Relaxed structures: InGaAsSb

In InGaAsSb, every As atom was replaced by N or P. Each began in the structure of InGaAsSb, and the atoms and the lattice relaxed within its symmetry.

InGaAsSb (P3m1), relaxed in r2SCAN (our DFT code):
{"group": "P3m1", "cell": {"a": 4.311, "c": 7.178}, "sites": [["As", "1b", "1/3", "2/3", 0.8874], ["Ga", "1a", 0, 0, 0.9867], ["In", "1b", "1/3", "2/3", 0.5188], ["Sb", "1a", 0, 0, 0.357]]}

InGaAsSb (P3m1), relaxed in SCAN+rVV10 (VASP):
{"group": "P3m1", "cell": {"a": 4.28, "c": 7.148}, "sites": [["As", "1b", "1/3", "2/3", 0.8868], ["Ga", "1a", 0, 0, 0.9879], ["In", "1b", "1/3", "2/3", 0.5177], ["Sb", "1a", 0, 0, 0.3574]]}

InGaPSb (P3m1), relaxed in LDA (VASP):
{"group": "P3m1", "cell": {"a": 4.158, "c": 7.019}, "sites": [["Ga", "1a", 0, 0, 0.9785], ["In", "1b", "1/3", "2/3", 0.5297], ["P", "1b", "1/3", "2/3", 0.8885], ["Sb", "1a", 0, 0, 0.3531]]}

InGaPSb (P3m1), relaxed in SCAN+rVV10 (VASP):
{"group": "P3m1", "cell": {"a": 4.202, "c": 7.052}, "sites": [["Ga", "1a", 0, 0, 0.9789], ["In", "1b", "1/3", "2/3", 0.5274], ["P", "1b", "1/3", "2/3", 0.8878], ["Sb", "1a", 0, 0, 0.3557]]}

InGaPSb (P3m1), held on the lattice of InGaAsSb, relaxed in r2SCAN (our DFT code):
{"group": "P3m1", "cell": {"a": 4.312, "c": 7.177}, "sites": [["Ga", "1a", 0, 0, 0.9815], ["In", "1b", "1/3", "2/3", 0.5251], ["P", "1b", "1/3", "2/3", 0.8861], ["Sb", "1a", 0, 0, 0.3572]]}
